Computed properties of Pb3ZrPtS7 (I4mm)

This crystal was derived from Pb3ZrPtO7 (I4mm; itself made from Ba3Zr2S7 by substitution) by replacing O by S.

VASP relaxed the cell in PBEsol, with PBE PAW potentials (S, Zr_sv, Pt, Pb_d), a 520 eV cutoff, Gaussian smearing of 0.1 eV.

Computing times, on virtual CPUs of a shared server
Method | k-points | One run
PBEsol (VASP) | 6×6×6 | 2.7 min on 6 CPUs
r2SCAN (VASP) | 6×6×6 | 4.8 min on 12 CPUs
One run is the wall time to compute the 12-atom cell from scratch, at fixed geometry with those k-points, plus any analysis of its bands, orbitals and charges, which differs between methods.

A machine-learned potential finds that this structure, once disturbed, distorts and gains at least 113 meV per atom. The density of states is a broadened average over interpolated bands, and can be 20% or more from the value at the Fermi level itself. The orbitals' densities at the program's own Fermi level add up to more than the PBEsol density of states. Two such values in three are over 10% too low, and some by half. The formation energy's elemental references include the S8 molecule. A review of the runs doubts the density of states, as the average over energy may be centred away from the program's own Fermi level.

The crystal is tetragonal (I4mm). Its primitive cell in POSCAR format:
Pb3ZrPtS7
1.0
0 -4.7221 0
-4.7221 0 0
2.3611 -2.3611 -12.5681
S Zr Pt Pb
7 1 1 3
Direct
0.613 0.887 0.774
0.113 0.387 0.774
0.4921 0.5079 0.0157
0.3031 0.6969 0.3937
0.4137 0.0863 0.1726
0.9137 0.5863 0.1726
0.7037 0.2963 0.5927
0.5862 0.4138 0.8276
0.3952 0.6048 0.2095
0.1834 0.8166 0.6332
0.8049 0.1951 0.3902
0.978 0.022 0.0441

Formation energy (eV/atom): PBEsol gives −0.527
Volume per atom (Å³): PBEsol gives 23.35
Density of states within 0.4 eV of E_F (states/eV per atom): PBEsol gives 0.27

It has no band gap in PBEsol, and the states at the Fermi level are mainly S p. Local-orbital PBE in the program CP2K disagrees on the volume per atom, giving 25.01 Å³. The machine-learned potential SevenNet-0 has no result, as it relaxes the crystal to another structure.